Hexagonal CsNbS2 from first principles

CsNbS2 was derived from KNbS2 (P-6m2) by replacing K by Cs.

Method
Structure relaxed by r2SCAN in the program VASP. Also run on that structure: the hybrid HSE06 (Quantum ESPRESSO). Relaxed separately: PBEsol (VASP) and the machine-learned potential PET-MAD-S 1.6.

Computing times, on virtual CPUs of a shared AMD EPYC server
Method | k-points | One run
r2SCAN (VASP) | 9×9×4 | not given
PBEsol (VASP) | 9×9×4 | not given
rSCAN (Quantum ESPRESSO) | 9×9×4 | 4.2 min on 2 CPUs
HSE03 (VASP) | 5×5×2 | not given
HSE06 (Quantum ESPRESSO) | 5×5×2 | 12 min on 2 CPUs
PET-MAD-S 1.6 | n/a | under 1 s on 1 CPU
PBEsol+DMFT (w2dynamics) | 16×16×6 | not given
One run is the wall time to compute the 4-atom cell from scratch, at fixed geometry with those k-points, plus any analysis of its bands, orbitals and charges, which differs between methods. DMFT's k-points and times are for primitive cells, which can have fewer atoms, and one run covers its bands and all the iterations of its loop.

The formation energy's elemental references include the S8 molecule.

Structure
The crystal is hexagonal (P-6m2). Its primitive cell in extended XYZ format, in Å:
4
Lattice="3.5315 0 0 -1.7658 3.0584 0 0 0 8.3851" pbc="T T T"
S 0 2.039 2.679
S 0 2.039 5.707
Cs 0 0 0
Nb 0 0 4.193

Nb has 6 S at 2.54 Å.

Stability
At 0 K, r2SCAN finds no imaginary vibration at the zone centre.

Properties
Property | Method and value
Band gap (eV) | r2SCAN gives 0.27, HSE06 gives 0.56, PBEsol gives 0.05
Formation energy (eV/atom) | r2SCAN gives −1.279, PBEsol gives −1.191, PET-MAD-S 1.6 gives −1.315
Volume per atom (Å³) | r2SCAN gives 22.64, PBEsol gives 21.66, PET-MAD-S 1.6 gives 22.62
Bulk modulus (GPa) | PBEsol gives 76, PET-MAD-S 1.6 gives 76
Shear modulus (GPa) | PBEsol gives 47, PET-MAD-S 1.6 gives 45
Debye temperature from elasticity (K) | PBEsol gives 344, PET-MAD-S 1.6 gives 339
Highest TO phonon at Γ (cm⁻¹) | r2SCAN gives 389, PBEsol gives 399, PET-MAD-S 1.6 gives 382

Dynamical mean-field theory (PBEsol+DMFT in w2dynamics; U = 3 eV and J = 0.48 eV on Nb d; a static U of 3 eV on S p) describes the paramagnet at 600 K. Such results depend on U and J, and a gap is typically 0.6 eV off. The paramagnet is an insulator, whose states are 83% Nb d just below the gap and 42% just above. It has a gap of about 0.5 eV and no large unscreened d moment.